Relaxed structures: La3ScZn4

Films of La3ScZn4 with (110) faces were cut to different thicknesses. Each has the bulk's composition, and bare surfaces. Indices refer to the conventional cell of the ordered crystal (P4/mmm). The in-plane lattice was held at the bulk's, and all atoms relaxed.

La3ScZn4 (P4/mmm), relaxed in PBEsol:
{"group": "P4/mmm", "cell": {"a": 3.511, "c": 14.968}, "sites": [["La", "1a", 0, 0, 0], ["La", "2g", 0, 0, 0.2656], ["Sc", "1b", 0, 0, 0.5], ["Zn", "2h", 0.5, 0.5, 0.1322], ["Zn", "2h", 0.5, 0.5, 0.4058]]}

The (110) surface of La3ScZn4 (P4/mmm), 4.9 Å film, relaxed in r2SCAN:
16
Lattice="15.1682 0 0 0 5.0504 0 0 0 15.4592" pbc="T T F"
La 0 2.525 6.134
La 3.92 2.525 6.402
La 11.249 2.525 6.402
Sc 7.584 2.525 6.603
Zn 6.016 0 6.681
Zn 9.153 0 6.681
Zn 1.785 0 6.838
Zn 13.383 0 6.838
Zn 1.785 2.525 8.621
Zn 13.383 2.525 8.621
Zn 6.016 2.525 8.778
Zn 9.153 2.525 8.778
Sc 7.584 0 8.856
La 3.92 0 9.057
La 11.249 0 9.057
La 0 0 9.325

The (110) surface of La3ScZn4 (P4/mmm), 4.9 Å film, relaxed in PBEsol:
16
Lattice="14.964 0 0 0 4.9661 0 0 0 15.4592" pbc="T T F"
La 0 2.483 6.151
La 3.847 2.483 6.387
La 11.117 2.483 6.387
Sc 7.482 2.483 6.605
Zn 5.884 0 6.725
Zn 9.08 0 6.725
Zn 1.764 0 6.863
Zn 13.2 0 6.863
Zn 1.764 2.483 8.596
Zn 13.2 2.483 8.596
Zn 5.884 2.483 8.735
Zn 9.08 2.483 8.735
Sc 7.482 0 8.854
La 3.847 0 9.072
La 11.117 0 9.072
La 0 0 9.308

The (110) surface of La3ScZn4 (P4/mmm), 7.4 Å film, relaxed in r2SCAN:
24
Lattice="15.1682 0 0 0 5.0504 0 0 0 17.9184" pbc="T T F"
La 0 2.525 6.358
La 3.983 2.525 6.395
La 11.185 2.525 6.395
Zn 1.972 0 6.559
Zn 6.132 0 6.565
Zn 9.036 0 6.565
Zn 13.197 0 6.559
Sc 7.584 2.525 6.678
La 0 0 8.959
La 4.014 0 8.959
Sc 7.584 0 8.959
La 11.154 0 8.959
Zn 1.982 2.525 8.959
Zn 5.994 2.525 8.959
Zn 9.174 2.525 8.959
Zn 13.187 2.525 8.959
Sc 7.584 2.525 11.241
Zn 1.972 0 11.359
Zn 6.132 0 11.354
Zn 9.036 0 11.354
Zn 13.197 0 11.359
La 3.983 2.525 11.523
La 11.185 2.525 11.523
La 0 2.525 11.56

The (110) surface of La3ScZn4 (P4/mmm), 7.4 Å film, relaxed in PBEsol:
24
Lattice="14.964 0 0 0 4.9661 0 0 0 17.9184" pbc="T T F"
La 0 2.483 6.412
La 3.935 2.483 6.441
La 11.029 2.483 6.441
Zn 1.95 0 6.587
Zn 6.02 0 6.6
Zn 8.944 0 6.6
Zn 13.014 0 6.587
Sc 7.482 2.483 6.68
La 0 0 8.959
La 3.951 0 8.959
Sc 7.482 0 8.959
La 11.013 0 8.959
Zn 1.947 2.483 8.959
Zn 5.916 2.483 8.959
Zn 9.048 2.483 8.959
Zn 13.017 2.483 8.959
Sc 7.482 2.483 11.238
Zn 1.95 0 11.331
Zn 6.02 0 11.319
Zn 8.944 0 11.319
Zn 13.014 0 11.331
La 0 2.483 11.506
La 3.935 2.483 11.477
La 11.029 2.483 11.477

The (110) surface of La3ScZn4 (P4/mmm), 9.8 Å film, relaxed in r2SCAN:
32
Lattice="15.1682 0 0 0 5.0504 0 0 0 20.3776" pbc="T T F"
La 0 2.525 6.157
La 4.007 2.525 6.218
La 11.161 2.525 6.218
Zn 1.922 0 6.57
Zn 13.247 0 6.57
Zn 6.15 0 6.677
Zn 9.018 0 6.677
Sc 7.584 2.525 6.669
Zn 1.951 2.525 8.529
Zn 13.217 2.525 8.529
Zn 5.96 2.525 8.871
Zn 9.208 2.525 8.871
La 3.905 0 9.011
La 11.264 0 9.011
Sc 7.584 0 9.116
La 0 0 9.187
La 0 2.525 11.191
Sc 7.584 2.525 11.262
La 3.905 2.525 11.367
La 11.264 2.525 11.367
Zn 5.96 0 11.506
Zn 9.208 0 11.506
Zn 1.951 0 11.849
Zn 13.217 0 11.849
Sc 7.584 0 13.708
Zn 6.15 2.525 13.701
Zn 9.018 2.525 13.701
Zn 1.922 2.525 13.807
Zn 13.247 2.525 13.807
La 0 0 14.22
La 4.007 0 14.159
La 11.161 0 14.159

The (110) surface of La3ScZn4 (P4/mmm), 9.8 Å film, relaxed in PBEsol:
32
Lattice="14.964 0 0 0 4.9661 0 0 0 20.3776" pbc="T T F"
La 0 2.483 6.191
La 3.948 2.483 6.298
La 11.016 2.483 6.298
Sc 7.482 2.483 6.605
Zn 1.924 0 6.66
Zn 13.04 0 6.66
Zn 5.996 0 6.751
Zn 8.968 0 6.751
Zn 1.91 2.483 8.555
Zn 13.054 2.483 8.555
Zn 5.922 2.483 8.825
Zn 9.042 2.483 8.825
La 3.847 0 9.131
Sc 7.482 0 9.135
La 11.117 0 9.131
La 0 0 9.197
La 0 2.483 11.181
La 3.847 2.483 11.246
Sc 7.482 2.483 11.243
La 11.117 2.483 11.246
Zn 5.922 0 11.552
Zn 9.042 0 11.552
Zn 1.91 0 11.822
Zn 13.054 0 11.822
Zn 5.996 2.483 13.626
Zn 8.968 2.483 13.626
Zn 1.924 2.483 13.717
Zn 13.04 2.483 13.717
Sc 7.482 0 13.772
La 3.948 0 14.08
La 11.016 0 14.08
La 0 0 14.187

The (110) surface of La3ScZn4 (P4/mmm), 12.3 Å film, relaxed in r2SCAN:
40
Lattice="15.1682 0 0 0 5.0504 0 0 0 22.8368" pbc="T T F"
La 0 2.525 6.164
La 4.053 2.525 6.286
La 11.115 2.525 6.286
Zn 1.931 0 6.507
Zn 13.238 0 6.507
Zn 6.183 0 6.56
Zn 8.986 0 6.56
Sc 7.584 2.525 6.662
Zn 1.96 2.525 8.589
Zn 13.208 2.525 8.589
La 4.004 0 8.859
La 11.164 0 8.859
La 0 0 9.007
Zn 6.063 2.525 8.961
Zn 9.105 2.525 8.961
Sc 7.584 0 9.053
Zn 2.048 0 11.418
Zn 6.051 0 11.418
Zn 9.117 0 11.418
Zn 13.12 0 11.418
La 0 2.525 11.418
La 3.942 2.525 11.418
Sc 7.584 2.525 11.418
La 11.226 2.525 11.418
La 0 0 13.83
Sc 7.584 0 13.784
Zn 6.063 2.525 13.876
Zn 9.105 2.525 13.876
La 4.004 0 13.978
La 11.164 0 13.978
Zn 1.96 2.525 14.248
Zn 13.208 2.525 14.248
Sc 7.584 2.525 16.175
Zn 1.931 0 16.33
Zn 6.183 0 16.277
Zn 8.986 0 16.277
Zn 13.238 0 16.33
La 4.053 2.525 16.551
La 11.115 2.525 16.551
La 0 2.525 16.673

The (110) surface of La3ScZn4 (P4/mmm), 12.3 Å film, relaxed in PBEsol:
40
Lattice="14.964 0 0 0 4.9661 0 0 0 22.8368" pbc="T T F"
La 0 2.483 6.242
La 3.986 2.483 6.384
La 10.978 2.483 6.384
Zn 1.929 0 6.592
Zn 6.053 0 6.645
Zn 8.911 0 6.645
Zn 13.035 0 6.592
Sc 7.482 2.483 6.676
Zn 1.918 2.483 8.665
Zn 13.046 2.483 8.665
La 0 0 9.022
La 3.933 0 8.962
La 11.031 0 8.962
Zn 5.975 2.483 8.967
Zn 8.989 2.483 8.967
Sc 7.482 0 9.068
Zn 1.985 0 11.418
Zn 5.98 0 11.418
Zn 8.984 0 11.418
Zn 12.979 0 11.418
La 0 2.483 11.418
La 3.893 2.483 11.418
Sc 7.482 2.483 11.418
La 11.071 2.483 11.418
La 0 0 13.814
Sc 7.482 0 13.769
La 3.933 0 13.875
La 11.031 0 13.875
Zn 5.975 2.483 13.869
Zn 8.989 2.483 13.869
Zn 1.918 2.483 14.172
Zn 13.046 2.483 14.172
Zn 1.929 0 16.245
Zn 6.053 0 16.192
Zn 8.911 0 16.192
Zn 13.035 0 16.245
Sc 7.482 2.483 16.16
La 3.986 2.483 16.453
La 10.978 2.483 16.453
La 0 2.483 16.595
